Relaxed structures: K2SnSeTe

In K2SnSeTe, every K atom was replaced by Na, Rb or Tl. Each began in the structure of K2SnSeTe, and the atoms and the lattice relaxed within its symmetry.

K2SnSeTe (P21/m), relaxed in PBEsol (GPAW):
{"group": "P2_1/m", "cell": {"a": 9.157, "b": 4.413, "c": 9.624, "beta": 102.15}, "sites": [["K", "2e", 0.1361, 0.75, 0.3903], ["K", "2e", 0.3003, 0.75, 0.895], ["Se", "2e", 0.2204, 0.25, 0.6478], ["Sn", "2e", 0.4949, 0.25, 0.6206], ["Te", "2e", 0.3488, 0.25, 0.1894]]}

K2SnSeTe (P21/m), relaxed in MS2 (VASP):
{"group": "P2_1/m", "cell": {"a": 9.219, "b": 4.446, "c": 9.717, "beta": 101.88}, "sites": [["K", "2e", 0.1361, 0.75, 0.3907], ["K", "2e", 0.3, 0.75, 0.8969], ["Se", "2e", 0.2227, 0.25, 0.6484], ["Sn", "2e", 0.4946, 0.25, 0.6181], ["Te", "2e", 0.3507, 0.25, 0.1933]]}

Na2SnSeTe (P21/m), relaxed in PBEsol (GPAW):
{"group": "P2_1/m", "cell": {"a": 8.577, "b": 4.269, "c": 8.981, "beta": 104.03}, "sites": [["Na", "2e", 0.1354, 0.75, 0.4209], ["Na", "2e", 0.3054, 0.75, 0.881], ["Se", "2e", 0.2121, 0.25, 0.6532], ["Sn", "2e", 0.4908, 0.75, 0.3693], ["Te", "2e", 0.3274, 0.25, 0.1604]]}

Rb2SnSeTe (P21/m), relaxed in PBEsol (GPAW):
{"group": "P2_1/m", "cell": {"a": 9.432, "b": 4.484, "c": 9.976, "beta": 101.59}, "sites": [["Rb", "2e", 0.136, 0.75, 0.3865], ["Rb", "2e", 0.2989, 0.75, 0.9008], ["Se", "2e", 0.2258, 0.25, 0.6473], ["Sn", "2e", 0.4916, 0.25, 0.618], ["Te", "2e", 0.3594, 0.25, 0.2001]]}

Tl2SnSeTe (P21/m), relaxed in PBEsol (GPAW):
{"group": "P2_1/m", "cell": {"a": 8.758, "b": 4.429, "c": 9.164, "beta": 117.11}, "sites": [["Se", "2e", 0.1927, 0.25, 0.5529], ["Sn", "2e", 0.4778, 0.75, 0.3651], ["Te", "2e", 0.3489, 0.25, 0.1244], ["Tl", "2e", 0.0772, 0.75, 0.2955], ["Tl", "2e", 0.2642, 0.75, 0.818]]}

Tl2SnSeTe (P21/m), relaxed in MS2 (VASP):
{"group": "P2_1/m", "cell": {"a": 8.832, "b": 4.431, "c": 9.264, "beta": 116.73}, "sites": [["Se", "2e", 0.196, 0.25, 0.5557], ["Sn", "2e", 0.4802, 0.75, 0.3678], ["Te", "2e", 0.3548, 0.25, 0.1299], ["Tl", "2e", 0.083, 0.75, 0.2985], ["Tl", "2e", 0.2617, 0.75, 0.8225]]}

Tl2SnSeTe (P21/m), held on the lattice of K2SnSeTe, relaxed in r2SCAN (VASP):
{"group": "P2_1/m", "cell": {"a": 9.205, "b": 4.481, "c": 9.789, "beta": 102.46}, "sites": [["Se", "2e", 0.2153, 0.25, 0.621], ["Sn", "2e", 0.4949, 0.75, 0.3687], ["Te", "2e", 0.3975, 0.25, 0.1693], ["Tl", "2e", 0.142, 0.75, 0.3958], ["Tl", "2e", 0.262, 0.75, 0.8718]]}

Tl2SnSeTe (P21/m), held on the lattice of K2SnSeTe, relaxed in PBEsol (GPAW):
{"group": "P2_1/m", "cell": {"a": 9.161, "b": 4.413, "c": 9.621, "beta": 102.11}, "sites": [["Se", "2e", 0.2172, 0.25, 0.6331], ["Sn", "2e", 0.4932, 0.75, 0.3704], ["Te", "2e", 0.3827, 0.25, 0.1705], ["Tl", "2e", 0.1458, 0.75, 0.4084], ["Tl", "2e", 0.2821, 0.75, 0.8822]]}
